Relaxed structures: ErPd2In

Films of ErPd2In with (110) faces were cut to different thicknesses. Each has the bulk's composition, and bare surfaces. The in-plane lattice was held at the bulk's, and all atoms relaxed.

ErPd2In (Fm-3m), spin-polarized, relaxed in r2SCAN:
{"group": "Fm-3m", "cell": {"a": 6.713}, "sites": [["Er", "4a", 0, 0, 0], ["In", "4b", 0, 0, 0.5], ["Pd", "8c", 0.25, 0.25, 0.25]]}

The (110) surface of ErPd2In (Fm-3m), 4.7 Å film, spin-polarized, relaxed in PBEsol:
8
Lattice="4.7204 0 0 0 6.6756 0 0 0 15.3602" pbc="T T F"
Er 2.36 3.338 6.238
In 2.36 0 6.541
Pd 0 1.432 6.775
Pd 0 5.243 6.775
Pd 2.36 1.905 8.585
Pd 2.36 4.77 8.585
In 0 3.338 8.819
Er 0 0 9.123

The (110) surface of ErPd2In (Fm-3m), 9.4 Å film, spin-polarized, relaxed in PBEsol:
16
Lattice="4.7204 0 0 0 6.6756 0 0 0 20.0806" pbc="T T F"
Er 2.36 3.338 6.2
In 2.36 0 6.424
Pd 0 1.455 6.659
Pd 0 5.221 6.659
Pd 2.36 1.801 8.578
Pd 2.36 4.875 8.578
In 0 3.338 8.703
Er 0 0 9.035
Er 2.36 3.338 11.045
In 2.36 0 11.378
Pd 0 1.537 11.503
Pd 0 5.139 11.503
Pd 2.36 1.883 13.421
Pd 2.36 4.793 13.421
In 0 3.338 13.656
Er 0 0 13.881

The (110) surface of ErPd2In (Fm-3m), 9.4 Å film, spin-polarized, relaxed in r2SCAN:
16
Lattice="4.7467 0 0 0 6.7129 0 0 0 20.0806" pbc="T T F"
In 2.373 0 6.418
Er 2.373 3.356 6.39
Pd 0 1.51 6.653
Pd 0 5.203 6.653
Pd 2.373 1.724 8.724
Pd 2.373 4.989 8.724
In 0 3.356 8.774
Er 0 0 8.958
Er 2.373 3.356 11.123
In 2.373 0 11.307
Pd 0 1.632 11.356
Pd 0 5.081 11.356
Pd 2.373 1.846 13.427
Pd 2.373 4.867 13.427
Er 0 0 13.691
In 0 3.356 13.663
